Relaxed structures: K4Na2PAs

In K4Na2PAs, every K atom was replaced by Rb or Cs. Each began in the structure of K4Na2PAs, and the atoms and the lattice relaxed within its symmetry.

K4Na2PAs (P-6m2), relaxed in LDA (GPAW):
{"group": "P-6m2", "cell": {"a": 5.132, "c": 10.048}, "sites": [["As", "1e", "2/3", "1/3", 0], ["K", "2g", 0, 0, 0.1678], ["K", "2i", "2/3", "1/3", 0.3377], ["Na", "1c", "1/3", "2/3", 0], ["Na", "1d", "1/3", "2/3", 0.5], ["P", "1b", 0, 0, 0.5]]}

K4Na2PAs (P-6m2), relaxed in r2SCAN+SOC (our DFT code):
{"group": "P-6m2", "cell": {"a": 5.267, "c": 10.413}, "sites": [["As", "1e", "2/3", "1/3", 0], ["K", "2g", 0, 0, 0.167], ["K", "2i", "2/3", "1/3", 0.3383], ["Na", "1c", "1/3", "2/3", 0], ["Na", "1d", "1/3", "2/3", 0.5], ["P", "1b", 0, 0, 0.5]]}

K4Na2PAs (P-6m2), relaxed in r2SCANh (VASP):
{"group": "P-6m2", "cell": {"a": 5.256, "c": 10.414}, "sites": [["As", "1e", "2/3", "1/3", 0], ["K", "2g", 0, 0, 0.1669], ["K", "2i", "2/3", "1/3", 0.3385], ["Na", "1c", "1/3", "2/3", 0], ["Na", "1d", "1/3", "2/3", 0.5], ["P", "1b", 0, 0, 0.5]]}

Rb4Na2PAs (P-6m2), relaxed in LDA (GPAW):
{"group": "P-6m2", "cell": {"a": 5.227, "c": 10.78}, "sites": [["As", "1e", "2/3", "1/3", 0], ["Na", "1c", "1/3", "2/3", 0], ["Na", "1d", "1/3", "2/3", 0.5], ["P", "1b", 0, 0, 0.5], ["Rb", "2g", 0, 0, 0.1662], ["Rb", "2i", "2/3", "1/3", 0.339]]}

Rb4Na2PAs (P-6m2), relaxed in r2SCAN+SOC (our DFT code):
{"group": "P-6m2", "cell": {"a": 5.364, "c": 11.205}, "sites": [["As", "1e", "2/3", "1/3", 0], ["Na", "1c", "1/3", "2/3", 0], ["Na", "1d", "1/3", "2/3", 0.5], ["P", "1b", 0, 0, 0.5], ["Rb", "2g", 0, 0, 0.1649], ["Rb", "2i", "2/3", "1/3", 0.3401]]}

Rb4Na2PAs (P-6m2), relaxed in r2SCANh (VASP):
{"group": "P-6m2", "cell": {"a": 5.347, "c": 11.229}, "sites": [["As", "1e", "2/3", "1/3", 0], ["Na", "1c", "1/3", "2/3", 0], ["Na", "1d", "1/3", "2/3", 0.5], ["P", "1b", 0, 0, 0.5], ["Rb", "2g", 0, 0, 0.1644], ["Rb", "2i", "2/3", "1/3", 0.3405]]}

Cs4Na2PAs (P-6m2), relaxed in LDA (GPAW):
{"group": "P-6m2", "cell": {"a": 5.255, "c": 11.804}, "sites": [["As", "1e", "2/3", "1/3", 0], ["Cs", "2g", 0, 0, 0.1622], ["Cs", "2i", "2/3", "1/3", 0.3426], ["Na", "1c", "1/3", "2/3", 0], ["Na", "1d", "1/3", "2/3", 0.5], ["P", "1b", 0, 0, 0.5]]}

Cs4Na2PAs (P-6m2), relaxed in r2SCAN+SOC (our DFT code):
{"group": "P-6m2", "cell": {"a": 5.36, "c": 12.808}, "sites": [["As", "1e", "2/3", "1/3", 0], ["Cs", "2g", 0, 0, 0.1571], ["Cs", "2i", "2/3", "1/3", 0.3476], ["Na", "1c", "1/3", "2/3", 0], ["Na", "1d", "1/3", "2/3", 0.5], ["P", "1b", 0, 0, 0.5]]}

Cs4Na2PAs (P-6m2), relaxed in r2SCANh (VASP):
{"group": "P-6m2", "cell": {"a": 5.346, "c": 12.879}, "sites": [["As", "1e", "2/3", "1/3", 0], ["Cs", "2g", 0, 0, 0.1566], ["Cs", "2i", "2/3", "1/3", 0.3481], ["Na", "1c", "1/3", "2/3", 0], ["Na", "1d", "1/3", "2/3", 0.5], ["P", "1b", 0, 0, 0.5]]}

Rb4Na2PAs (P-6m2), held on the lattice of K4Na2PAs, relaxed in r2SCAN (our DFT code):
{"group": "P-6m2", "cell": {"a": 5.267, "c": 10.413}, "sites": [["As", "1e", "2/3", "1/3", 0], ["Na", "1c", "1/3", "2/3", 0], ["Na", "1d", "1/3", "2/3", 0.5], ["P", "1b", 0, 0, 0.5], ["Rb", "2g", 0, 0, 0.1685], ["Rb", "2i", "2/3", "1/3", 0.3364]]}

Rb4Na2PAs (P-6m2), held on the lattice of K4Na2PAs, relaxed in PBEsol (our DFT code):
{"group": "P-6m2", "cell": {"a": 5.245, "c": 10.324}, "sites": [["As", "1e", "2/3", "1/3", 0], ["Na", "1c", "1/3", "2/3", 0], ["Na", "1d", "1/3", "2/3", 0.5], ["P", "1b", 0, 0, 0.5], ["Rb", "2g", 0, 0, 0.1686], ["Rb", "2i", "2/3", "1/3", 0.3365]]}

Rb4Na2PAs (P-6m2), held on the lattice of K4Na2PAs, relaxed in LDA (GPAW):
{"group": "P-6m2", "cell": {"a": 5.132, "c": 10.049}, "sites": [["As", "1e", "2/3", "1/3", 0], ["Na", "1c", "1/3", "2/3", 0], ["Na", "1d", "1/3", "2/3", 0.5], ["P", "1b", 0, 0, 0.5], ["Rb", "2g", 0, 0, 0.1689], ["Rb", "2i", "2/3", "1/3", 0.336]]}

Rb4Na2PAs (P-6m2), held on the lattice of K4Na2PAs, relaxed in r2SCAN+SOC (our DFT code):
{"group": "P-6m2", "cell": {"a": 5.267, "c": 10.413}, "sites": [["As", "1e", "2/3", "1/3", 0], ["Na", "1c", "1/3", "2/3", 0], ["Na", "1d", "1/3", "2/3", 0.5], ["P", "1b", 0, 0, 0.5], ["Rb", "2g", 0, 0, 0.1686], ["Rb", "2i", "2/3", "1/3", 0.3364]]}

Rb4Na2PAs (P-6m2), held on the lattice of K4Na2PAs, relaxed in HSE06 (our DFT code):
{"group": "P-6m2", "cell": {"a": 5.278, "c": 10.469}, "sites": [["As", "1e", "2/3", "1/3", 0], ["Na", "1c", "1/3", "2/3", 0], ["Na", "1d", "1/3", "2/3", 0.5], ["P", "1b", 0, 0, 0.5], ["Rb", "2g", 0, 0, 0.1683], ["Rb", "2i", "2/3", "1/3", 0.337]]}

Rb4Na2PAs (P-6m2), held on the lattice of K4Na2PAs, relaxed in r2SCANh (VASP):
{"group": "P-6m2", "cell": {"a": 5.256, "c": 10.413}, "sites": [["As", "1e", "2/3", "1/3", 0], ["Na", "1c", "1/3", "2/3", 0], ["Na", "1d", "1/3", "2/3", 0.5], ["P", "1b", 0, 0, 0.5], ["Rb", "2g", 0, 0, 0.1685], ["Rb", "2i", "2/3", "1/3", 0.3365]]}
